Crystal record: SrMg2BiSb (Cmcm)

SrMg2BiSb was modelled from SrMg2Bi2 (I4/mmm) by replacing 50% of the Bi by Sb in an ordered pattern.

We optimised the atoms and lattice with plane-wave HSE06 in our DFT code, keeping the symmetry. We then ran r2SCAN+rVV10 (VASP) on the result. For comparison we relaxed it with the machine-learned potential PET-OMAD-S and SCAN+rVV10 (VASP).

Computing times, on virtual CPUs of a shared AMD EPYC server
Method | k-points | One run
HSE06 (our DFT code) | 4×4×4 | 44 s on 4 CPUs
r2SCAN (our DFT code) | 4×4×4 | 58 s on 1 CPU
SCAN+rVV10 (VASP) | 4×4×4 | not given
r2SCAN+rVV10 (VASP) | 4×4×4 | not given
Hartree-Fock (our DFT code) | 3×3×3 | 2.1 min on 2 CPUs
PET-OMAD-S | n/a | under 1 s on 1 CPU
One run is the wall time to compute the 10-atom cell from scratch, at fixed geometry with those k-points, plus any analysis of its bands, orbitals and charges, which differs between methods. Semilocal runs correct the energies, forces and stresses of Hartree-Fock (our DFT code) for a coarse k-mesh, and a single run's time leaves them out.

A machine-learned potential finds that this structure, once disturbed, distorts and gains at least 15 meV per atom. Spin-orbit coupling is left out of the properties listed below, though the crystal holds Bi and Sb. SCAN+rVV10 is the meta-GGA SCAN with nonlocal correlation for dispersion forces. SCAN+rVV10 typically makes a semiconductor's gap 0.8 eV too narrow.

data_SrMg2BiSb
_symmetry_space_group_name_H-M 'Cmcm'
_symmetry_Int_Tables_number 63
_cell_length_a 6.392
_cell_length_b 14.759
_cell_length_c 6.39
_cell_angle_alpha 90
_cell_angle_beta 90
_cell_angle_gamma 90
loop_
_atom_site_label
_atom_site_fract_x
_atom_site_fract_y
_atom_site_fract_z
Mg1 0.2489 0 0
Sr1 0 0.2496 0.75
Sb1 0 0.1206 0.25
Bi1 0 0.372 0.25

Property | Method and value
Band gap (eV) | HSE06 gives 0.59, SCAN+rVV10 gives 0.24, r2SCAN+rVV10 gives 0.50
Formation energy (eV/atom) | HSE06 gives −0.709, PET-OMAD-S gives −0.622, SCAN+rVV10 gives −0.665
Volume per atom (Å³) | HSE06 gives 30.14, PET-OMAD-S gives 29.28, SCAN+rVV10 gives 29.59

In HSE06 the gap is indirect. Hartree-Fock typically makes a semiconductor's gap 5.9 eV too wide. Hartree-Fock in our DFT code disagrees on the band gap, giving 5.18 eV.

At 0 K, HSE06 finds no imaginary vibration at the zone centre, though PBEsol in the program VASP finds almost no stiffness against one strain.